Relaxed structures: Co2PtCu2

Films of Co2PtCu2 with (110) faces were cut to different thicknesses. Each has the bulk's composition, and bare surfaces. Indices refer to the conventional cell of the ordered crystal (Immm). The in-plane lattice was held at the bulk's, and all atoms relaxed.

Co2PtCu2 (Immm), spin-polarized, relaxed in r2SCAN:
{"group": "Immm", "cell": {"a": 2.63, "b": 3.58, "c": 12.894}, "sites": [["Co", "4i", 0, 0, 0.2948], ["Cu", "4i", 0, 0, 0.1052], ["Pt", "2c", 0, 0, 0.5]]}

Co2PtCu2 (Immm), spin-polarized, relaxed in PBEsol:
{"group": "Immm", "cell": {"a": 2.635, "b": 3.448, "c": 13.016}, "sites": [["Co", "4i", 0, 0, 0.294], ["Cu", "4i", 0, 0, 0.1073], ["Pt", "2c", 0, 0, 0.5]]}

The (110) surface of Co2PtCu2 (Immm), 4.2 Å film, spin-polarized, relaxed in r2SCAN:
10
Lattice="4.441 0 0 -2.2205 6.4473 0 0 0 15.0924" pbc="T T F"
Cu 1.732 1.312 6.442
Cu -0.489 5.135 6.442
Pt 3.919 0 6.471
Co -0.486 2.624 6.614
Co 1.734 3.823 6.614
Co 0.959 2.624 8.478
Co -1.262 3.823 8.478
Pt 0.994 0 8.621
Cu 3.182 1.312 8.651
Cu 0.961 5.135 8.651

The (110) surface of Co2PtCu2 (Immm), 4.2 Å film, spin-polarized, relaxed in PBEsol:
10
Lattice="4.3388 0 0 -2.1694 6.5088 0 0 0 15.0924" pbc="T T F"
Cu 1.666 1.358 6.443
Cu -0.503 5.151 6.443
Pt 3.795 0 6.494
Co -0.498 2.653 6.629
Co 1.671 3.856 6.629
Co 0.96 2.653 8.463
Co -1.21 3.856 8.463
Pt 1.005 0 8.598
Cu 3.134 1.358 8.65
Cu 0.965 5.151 8.65

The (110) surface of Co2PtCu2 (Immm), 6.3 Å film, spin-polarized, relaxed in r2SCAN:
15
Lattice="4.441 0 0 -2.2205 6.4473 0 0 0 17.1849" pbc="T T F"
Pt 4.005 0 6.417
Cu 1.812 1.332 6.462
Cu -0.408 5.116 6.462
Co -0.399 2.63 6.609
Co 1.821 3.817 6.609
Pt 1.055 0 8.592
Cu 3.276 1.311 8.592
Co 1.055 2.647 8.592
Co -1.165 3.801 8.592
Cu 1.055 5.136 8.592
Co 2.51 2.63 10.576
Co 0.289 3.817 10.576
Cu 0.298 1.332 10.722
Cu 2.519 5.116 10.722
Pt 2.546 0 10.767

The (110) surface of Co2PtCu2 (Immm), 6.3 Å film, spin-polarized, relaxed in PBEsol:
15
Lattice="4.3388 0 0 -2.1694 6.5088 0 0 0 17.1849" pbc="T T F"
Pt 3.841 0 6.446
Cu 1.695 1.372 6.467
Cu -0.474 5.137 6.467
Co -0.464 2.676 6.633
Co 1.705 3.833 6.633
Pt 1.031 0 8.592
Cu 3.2 1.349 8.592
Co 1.031 2.69 8.592
Co -1.139 3.818 8.592
Cu 1.031 5.159 8.592
Co 2.526 2.676 10.552
Co 0.357 3.833 10.552
Pt 2.56 0 10.738
Cu 0.366 1.372 10.718
Cu 2.536 5.137 10.718

The (110) surface of Co2PtCu2 (Immm), 8.4 Å film, spin-polarized, relaxed in r2SCAN:
20
Lattice="4.441 0 0 -2.2205 6.4473 0 0 0 19.2773" pbc="T T F"
Pt 4.07 0 6.394
Cu 1.882 1.334 6.455
Cu -0.339 5.113 6.455
Co -0.323 2.635 6.602
Co 1.897 3.812 6.602
Pt 1.121 0 8.563
Cu 3.338 1.328 8.583
Co 1.133 2.652 8.604
Co -1.088 3.795 8.604
Cu 1.117 5.119 8.583
Pt 2.627 0 10.714
Cu 0.41 1.328 10.694
Co 2.615 2.652 10.673
Co 0.395 3.795 10.673
Cu 2.631 5.119 10.694
Co -0.369 2.635 12.675
Co 1.851 3.812 12.675
Cu 1.866 1.334 12.822
Cu -0.354 5.113 12.822
Pt 4.119 0 12.884

The (110) surface of Co2PtCu2 (Immm), 8.4 Å film, spin-polarized, relaxed in PBEsol:
20
Lattice="4.3388 0 0 -2.1694 6.5088 0 0 0 19.2773" pbc="T T F"
Pt 3.874 0 6.428
Cu 1.737 1.378 6.463
Cu -0.433 5.13 6.463
Co -0.412 2.67 6.657
Co 1.757 3.839 6.657
Pt 1.051 0 8.569
Cu 3.206 1.367 8.6
Co 1.037 2.686 8.59
Co -1.133 3.823 8.59
Cu 1.036 5.142 8.6
Pt 2.611 0 10.708
Cu 0.456 1.367 10.677
Co 2.625 2.686 10.687
Co 0.456 3.823 10.687
Cu -1.713 5.142 10.677
Co -0.265 2.67 12.62
Co 1.905 3.839 12.62
Pt 4.127 0 12.849
Cu 1.925 1.378 12.814
Cu -0.244 5.13 12.814
